Relaxed structures: NbW3S7Se

One point defect at a time was put into NbW3S7Se: S vacancy (site 7 of 7); S-on-W antisite (site 3 of 3). The perfect cell has 36 atoms. Its lattice was held, and the atoms relaxed.

A neutral S vacancy (site 7 of 7) in NbW3S7Se (P3m1), 36-atom cell, relaxed in r2SCAN+D3(BJ) (VASP):
{"group": "P31m", "cell": {"a": 5.583, "c": 24.779}, "sites": [["Nb", "3c", 0, 0.364, 0.3756], ["S", "1a", 0, 0, 0.4232], ["S", "1a", 0, 0, 0.8157], ["S", "1a", 0, 0, 0.9402], ["S", "2b", "1/3", "2/3", 0.309], ["S", "2b", "1/3", "2/3", 0.4414], ["S", "2b", "1/3", "2/3", 0.8157], ["S", "2b", "1/3", "2/3", 0.9402], ["S", "3c", 0, 0.3328, 0.5589], ["S", "3c", 0, 0.3329, 0.1881], ["S", "3c", 0, 0.3335, 0.0636], ["Se", "3c", 0, 0.3335, 0.6893], ["W", "1a", 0, 0, 0.1258], ["W", "1a", 0, 0, 0.6207], ["W", "2b", "1/3", "2/3", 0.1259], ["W", "2b", "1/3", "2/3", 0.6205], ["W", "3c", 0, 0.3333, 0.8779]]}

A neutral S vacancy (site 7 of 7) in NbW3S7Se (P3m1), 36-atom cell, relaxed in rev-vdW-DF2 (VASP):
{"group": "P31m", "cell": {"a": 5.582, "c": 24.772}, "sites": [["Nb", "3c", 0, 0.355, 0.3756], ["S", "1a", 0, 0, 0.4295], ["S", "1a", 0, 0, 0.8148], ["S", "1a", 0, 0, 0.9407], ["S", "2b", "1/3", "2/3", 0.309], ["S", "2b", "1/3", "2/3", 0.4412], ["S", "2b", "1/3", "2/3", 0.8148], ["S", "2b", "1/3", "2/3", 0.9407], ["S", "3c", 0, 0.3328, 0.5576], ["S", "3c", 0, 0.3329, 0.1888], ["S", "3c", 0, 0.3335, 0.0629], ["Se", "3c", 0, 0.3335, 0.6897], ["W", "1a", 0, 0, 0.1258], ["W", "1a", 0, 0, 0.6201], ["W", "2b", "1/3", "2/3", 0.1259], ["W", "2b", "1/3", "2/3", 0.6199], ["W", "3c", 0, "1/3", 0.8777]]}

A neutral S-on-W antisite (site 3 of 3) in NbW3S7Se (P3m1), 36-atom cell, relaxed in r2SCAN+D3(BJ) (VASP):
36
Lattice="4.8351 2.7916 0 0 -5.5831 0 0 0 -24.779" pbc="T T T"
S 1.578 -4.636 -23.316
S 3.19 -1.844 -23.316
S 4.802 0.947 -23.316
W 3.19 -3.705 -21.773
W 1.578 -0.914 -21.773
W 4.801 -0.914 -21.774
S 1.578 -4.636 -20.23
S 3.19 -1.844 -20.23
S 4.802 0.947 -20.23
Se 3.199 -3.711 -17.056
Se 1.588 -0.919 -17.056
Se 4.811 -0.919 -17.056
W 1.588 -4.642 -15.352
W 3.2 -1.85 -15.352
W 4.811 0.942 -15.352
S 3.2 -3.711 -13.824
S 1.588 -0.92 -13.824
S 4.811 -0.919 -13.824
S 1.607 -4.653 -10.795
S 3.218 -1.861 -10.794
S 4.831 0.931 -10.794
Nb 3.218 -3.724 -9.209
Nb 1.609 -0.929 -9.209
Nb 4.828 -0.929 -9.212
S 1.605 -4.651 -7.624
S 3.218 -1.861 -7.621
S 4.83 0.931 -7.621
S 3.239 -3.608 -4.673
S 1.518 -1.005 -4.673
S 4.749 -0.884 -4.675
S 2.226 0.573 -3.151
W 3.218 -1.795 -3.127
W 4.773 0.898 -3.127
S 3.233 -3.605 -1.593
S 1.513 -1.001 -1.593
S 4.735 -0.876 -1.559

A neutral S-on-W antisite (site 3 of 3) in NbW3S7Se (P3m1), 36-atom cell, relaxed in rev-vdW-DF2 (VASP):
36
Lattice="4.834 2.7909 0 0 -5.5818 0 0 0 -24.7724" pbc="T T T"
S 1.579 -4.636 -23.332
S 3.191 -1.845 -23.333
S 4.802 0.945 -23.333
W 3.191 -3.705 -21.772
W 1.579 -0.915 -21.772
W 4.802 -0.914 -21.773
S 1.579 -4.636 -20.212
S 3.191 -1.845 -20.212
S 4.802 0.946 -20.212
Se 3.197 -3.709 -17.069
Se 1.586 -0.918 -17.069
Se 4.808 -0.918 -17.069
W 1.586 -4.639 -15.341
W 3.197 -1.848 -15.341
W 4.808 0.942 -15.341
S 3.197 -3.709 -13.796
S 1.586 -0.918 -13.796
S 4.808 -0.918 -13.796
S 1.604 -4.65 -10.8
S 3.214 -1.859 -10.798
S 4.826 0.933 -10.798
Nb 3.214 -3.72 -9.197
Nb 1.604 -0.928 -9.197
Nb 4.825 -0.928 -9.201
S 1.601 -4.648 -7.596
S 3.214 -1.857 -7.593
S 4.825 0.932 -7.593
S 3.246 -3.605 -4.706
S 1.52 -1.013 -4.706
S 4.754 -0.887 -4.699
S 2.218 0.578 -3.155
W 3.218 -1.796 -3.135
W 4.773 0.897 -3.135
S 3.24 -3.604 -1.576
S 1.516 -1.008 -1.576
S 4.742 -0.88 -1.551
